Relaxed structures: InSn

In InSn, one In atom in 18 was replaced by Ga, Cd or Pb. All runs used one cell of 36 atoms, in which the atoms and the lattice relaxed.

InSn (P-6m2), relaxed in HSE06 (doubtful: the k-mesh, or the interpolation on it, may be too coarse):
{"group": "P-6m2", "cell": {"a": 3.27, "c": 5.791}, "sites": [["In", "1a", 0, 0, 0], ["Sn", "1d", "1/3", "2/3", 0.5]]}

InSn (P-6m2), relaxed in HISS (doubtful: the k-mesh, or the interpolation on it, may be too coarse):
{"group": "P-6m2", "cell": {"a": 3.256, "c": 5.772}, "sites": [["In", "1a", 0, 0, 0], ["Sn", "1d", "1/3", "2/3", 0.5]]}

Ga substituting for In in InSn (P-6m2), 1 in 18, relaxed in r2SCAN (doubtful: the k-mesh, or the interpolation on it, may be too coarse):
{"group": "P-6m2", "cell": {"a": 9.763, "c": 11.583}, "sites": [["Ga", "1a", 0, 0, 0], ["In", "1b", 0, 0, 0.5], ["In", "1c", "1/3", "2/3", 0], ["In", "1d", "1/3", "2/3", 0.5], ["In", "1e", "2/3", "1/3", 0], ["In", "1f", "2/3", "1/3", 0.5], ["In", "6l", 0.3317, 0.0007, 0], ["In", "6m", 0.0006, 0.3318, 0.5], ["Sn", "6n", 0.1105, 0.221, 0.2373], ["Sn", "6n", 0.1112, 0.5556, 0.2534], ["Sn", "6n", 0.4448, 0.2224, 0.2534]]}

Ga substituting for In in InSn (P-6m2), 1 in 18, relaxed in PBEsol (doubtful: the k-mesh, or the interpolation on it, may be too coarse):
{"group": "P-6m2", "cell": {"a": 9.696, "c": 11.4}, "sites": [["Ga", "1a", 0, 0, 0], ["In", "1b", 0, 0, 0.5], ["In", "1c", "1/3", "2/3", 0], ["In", "1d", "1/3", "2/3", 0.5], ["In", "1e", "2/3", "1/3", 0], ["In", "1f", "2/3", "1/3", 0.5], ["In", "6l", 0.3307, 0.0006, 0], ["In", "6m", 0.0009, 0.3327, 0.5], ["Sn", "6n", 0.1104, 0.2207, 0.2428], ["Sn", "6n", 0.111, 0.5555, 0.2504], ["Sn", "6n", 0.4447, 0.2224, 0.2516]]}

Ga substituting for In in InSn (P-6m2), 1 in 18, relaxed in HSE06 (doubtful: the k-mesh, or the interpolation on it, may be too coarse):
{"group": "P-6m2", "cell": {"a": 9.788, "c": 11.558}, "sites": [["Ga", "1a", 0, 0, 0], ["In", "1b", 0, 0, 0.5], ["In", "1c", "1/3", "2/3", 0], ["In", "1d", "1/3", "2/3", 0.5], ["In", "1e", "2/3", "1/3", 0], ["In", "1f", "2/3", "1/3", 0.5], ["In", "6l", 0.3309, 0.0005, 0], ["In", "6m", 0.0009, 0.3327, 0.5], ["Sn", "6n", 0.1104, 0.2208, 0.2422], ["Sn", "6n", 0.1111, 0.5555, 0.2508], ["Sn", "6n", 0.4449, 0.2224, 0.2517]]}

Ga substituting for In in InSn (P-6m2), 1 in 18, relaxed in HISS (doubtful: the k-mesh, or the interpolation on it, may be too coarse):
{"group": "P-6m2", "cell": {"a": 9.746, "c": 11.522}, "sites": [["Ga", "1a", 0, 0, 0], ["In", "1b", 0, 0, 0.5], ["In", "1c", "1/3", "2/3", 0], ["In", "1d", "1/3", "2/3", 0.5], ["In", "1e", "2/3", "1/3", 0], ["In", "1f", "2/3", "1/3", 0.5], ["In", "6l", 0.3311, 0.0005, 0], ["In", "6m", 0.0009, 0.3326, 0.5], ["Sn", "6n", 0.1105, 0.2209, 0.2418], ["Sn", "6n", 0.1111, 0.5555, 0.251], ["Sn", "6n", 0.445, 0.2225, 0.2517]]}

Cd substituting for In in InSn (P-6m2), 1 in 18, relaxed in r2SCAN (doubtful: the k-mesh, or the interpolation on it, may be too coarse):
{"group": "P-6m2", "cell": {"a": 9.764, "c": 11.61}, "sites": [["Cd", "1a", 0, 0, 0], ["In", "1b", 0, 0, 0.5], ["In", "1c", "1/3", "2/3", 0], ["In", "1d", "1/3", "2/3", 0.5], ["In", "1e", "2/3", "1/3", 0], ["In", "1f", "2/3", "1/3", 0.5], ["In", "6l", 0.3309, 0.0002, 0], ["In", "6m", 0.0002, 0.3331, 0.5], ["Sn", "6n", 0.1107, 0.2214, 0.2457], ["Sn", "6n", 0.1112, 0.5556, 0.25], ["Sn", "6n", 0.4443, 0.2222, 0.2515]]}

Cd substituting for In in InSn (P-6m2), 1 in 18, relaxed in PBEsol (doubtful: the k-mesh, or the interpolation on it, may be too coarse):
{"group": "P-6m2", "cell": {"a": 9.698, "c": 11.427}, "sites": [["Cd", "1a", 0, 0, 0], ["In", "1b", 0, 0, 0.5], ["In", "1c", "1/3", "2/3", 0], ["In", "1d", "1/3", "2/3", 0.5], ["In", "1e", "2/3", "1/3", 0], ["In", "1f", "2/3", "1/3", 0.5], ["In", "6l", 0.3305, 0.0002, 0], ["In", "6m", 0.0002, 0.3334, 0.5], ["Sn", "6n", 0.1107, 0.2215, 0.2473], ["Sn", "6n", 0.1112, 0.5556, 0.2495], ["Sn", "6n", 0.4444, 0.2222, 0.2509]]}

Cd substituting for In in InSn (P-6m2), 1 in 18, relaxed in HSE06 (doubtful: the k-mesh, or the interpolation on it, may be too coarse):
{"group": "P-6m2", "cell": {"a": 9.79, "c": 11.592}, "sites": [["Cd", "1a", 0, 0, 0], ["In", "1b", 0, 0, 0.5], ["In", "1c", "1/3", "2/3", 0], ["In", "1d", "1/3", "2/3", 0.5], ["In", "1e", "2/3", "1/3", 0], ["In", "1f", "2/3", "1/3", 0.5], ["In", "6l", 0.3308, 0.0001, 0], ["In", "6m", 0.0001, 0.3334, 0.5], ["Sn", "6n", 0.1108, 0.2216, 0.2473], ["Sn", "6n", 0.1113, 0.5556, 0.2496], ["Sn", "6n", 0.4444, 0.2222, 0.2509]]}

Cd substituting for In in InSn (P-6m2), 1 in 18, relaxed in HISS (doubtful: the k-mesh, or the interpolation on it, may be too coarse):
{"group": "P-6m2", "cell": {"a": 9.746, "c": 11.553}, "sites": [["Cd", "1a", 0, 0, 0], ["In", "1b", 0, 0, 0.5], ["In", "1c", "1/3", "2/3", 0], ["In", "1d", "1/3", "2/3", 0.5], ["In", "1e", "2/3", "1/3", 0], ["In", "1f", "2/3", "1/3", 0.5], ["In", "6l", 0.3309, 0.0002, 0], ["In", "6m", 0.0002, 0.3333, 0.5], ["Sn", "6n", 0.1107, 0.2215, 0.2468], ["Sn", "6n", 0.1113, 0.5556, 0.2498], ["Sn", "6n", 0.4445, 0.2222, 0.251]]}

Pb substituting for In in InSn (P-6m2), 1 in 18, relaxed in r2SCAN (doubtful: the k-mesh, or the interpolation on it, may be too coarse):
{"group": "P-6m2", "cell": {"a": 9.824, "c": 11.575}, "sites": [["In", "1b", 0, 0, 0.5], ["In", "1c", "1/3", "2/3", 0], ["In", "1d", "1/3", "2/3", 0.5], ["In", "1e", "2/3", "1/3", 0], ["In", "1f", "2/3", "1/3", 0.5], ["In", "6l", 0.3365, 0.0006, 0], ["In", "6m", 0.0003, 0.3345, 0.5], ["Pb", "1a", 0, 0, 0], ["Sn", "6n", 0.1112, 0.5556, 0.2468], ["Sn", "6n", 0.112, 0.2241, 0.2546], ["Sn", "6n", 0.4452, 0.2226, 0.2506]]}

Pb substituting for In in InSn (P-6m2), 1 in 18, relaxed in PBEsol (doubtful: the k-mesh, or the interpolation on it, may be too coarse):
{"group": "P-6m2", "cell": {"a": 9.756, "c": 11.399}, "sites": [["In", "1b", 0, 0, 0.5], ["In", "1c", "1/3", "2/3", 0], ["In", "1d", "1/3", "2/3", 0.5], ["In", "1e", "2/3", "1/3", 0], ["In", "1f", "2/3", "1/3", 0.5], ["In", "6l", 0.3364, 0.0004, 0], ["In", "6m", 0.0001, 0.3338, 0.5], ["Pb", "1a", 0, 0, 0], ["Sn", "6n", 0.1111, 0.5556, 0.2485], ["Sn", "6n", 0.1119, 0.2237, 0.253], ["Sn", "6n", 0.4449, 0.2225, 0.2505]]}

Pb substituting for In in InSn (P-6m2), 1 in 18, relaxed in HSE06 (doubtful: the k-mesh, or the interpolation on it, may be too coarse):
{"group": "P-6m2", "cell": {"a": 9.849, "c": 11.551}, "sites": [["In", "1b", 0, 0, 0.5], ["In", "1c", "1/3", "2/3", 0], ["In", "1d", "1/3", "2/3", 0.5], ["In", "1e", "2/3", "1/3", 0], ["In", "1f", "2/3", "1/3", 0.5], ["In", "6l", 0.3363, 0.0007, 0], ["In", "6m", 0.0004, 0.3341, 0.5], ["Pb", "1a", 0, 0, 0], ["Sn", "6n", 0.1111, 0.5555, 0.2473], ["Sn", "6n", 0.1119, 0.2238, 0.2532], ["Sn", "6n", 0.4452, 0.2226, 0.2509]]}

Pb substituting for In in InSn (P-6m2), 1 in 18, relaxed in HISS (doubtful: the k-mesh, or the interpolation on it, may be too coarse):
{"group": "P-6m2", "cell": {"a": 9.806, "c": 11.517}, "sites": [["In", "1b", 0, 0, 0.5], ["In", "1c", "1/3", "2/3", 0], ["In", "1d", "1/3", "2/3", 0.5], ["In", "1e", "2/3", "1/3", 0], ["In", "1f", "2/3", "1/3", 0.5], ["In", "6l", 0.3364, 0.0007, 0], ["In", "6m", 0.0004, 0.3344, 0.5], ["Pb", "1a", 0, 0, 0], ["Sn", "6n", 0.1111, 0.5556, 0.2468], ["Sn", "6n", 0.112, 0.224, 0.2537], ["Sn", "6n", 0.4453, 0.2227, 0.2508]]}
